Relaxed structures: BaPdZnSb2

Films of BaPdZnSb2 with (110) faces were cut to different thicknesses. Each has the bulk's composition, and bare surfaces. Indices refer to the conventional cell of the ordered crystal (Cmme). On the tetragonal axes of the simpler crystal in which Zn and Pd aren't told apart, (110) is of the type {100}. The in-plane lattice was held at the bulk's, and all atoms relaxed.

The (110) surface of BaPdZnSb2 (P4/nmm), 4.8 Å film, relaxed in PBEsol:
10
Lattice="10.7434 0 0 0 4.7641 0 0 0 15.3798" pbc="T T F"
Sb 5.22 2.385 6.273
Ba 7.755 0.004 6.455
Sb 1.578 0.005 6.577
Pd 4.211 0.003 6.758
Zn 0.32 2.387 6.893
Zn 10.423 0.004 8.487
Pd 6.532 2.387 8.622
Sb 9.165 2.386 8.803
Ba 2.988 2.387 8.925
Sb 5.523 0.005 9.107

The (110) surface of BaPdZnSb2 (P4/nmm), 7.1 Å film, relaxed in PBEsol:
15
Lattice="10.7434 0 0 0 4.7641 0 0 0 17.7597" pbc="T T F"
Sb 1.373 0.006 6.41
Sb 5.335 2.388 6.384
Pd 4.066 0.006 6.631
Ba 7.985 0.006 6.586
Zn 0.15 2.388 6.67
Zn 0.149 0.006 8.88
Sb 5.37 0.006 8.88
Ba 2.773 2.388 8.88
Pd 6.533 2.388 8.88
Sb 9.236 2.388 8.88
Pd 4.066 0.006 11.129
Zn 0.15 2.388 11.09
Ba 7.985 0.006 11.173
Sb 1.373 0.006 11.35
Sb 5.335 2.388 11.376

The (110) surface of BaPdZnSb2 (P4/nmm), 9.5 Å film, relaxed in PBEsol:
20
Lattice="10.7434 0 0 0 4.7641 0 0 0 20.1395" pbc="T T F"
Sb 1.384 0.007 6.395
Sb 5.307 2.389 6.452
Pd 4.072 0.007 6.644
Ba 7.98 0.007 6.626
Zn 0.185 2.389 6.669
Zn 0.061 0.007 8.803
Sb 5.393 0.007 8.876
Ba 2.727 2.389 8.907
Pd 6.613 2.389 8.858
Sb 9.311 2.389 8.91
Sb 1.433 0.007 11.23
Ba 8.016 0.007 11.233
Pd 4.131 0.007 11.281
Sb 5.35 2.389 11.264
Zn 10.682 2.389 11.337
Zn 10.558 0.007 13.471
Ba 2.763 2.389 13.514
Pd 6.672 2.389 13.496
Sb 5.436 0.007 13.688
Sb 9.359 2.389 13.744
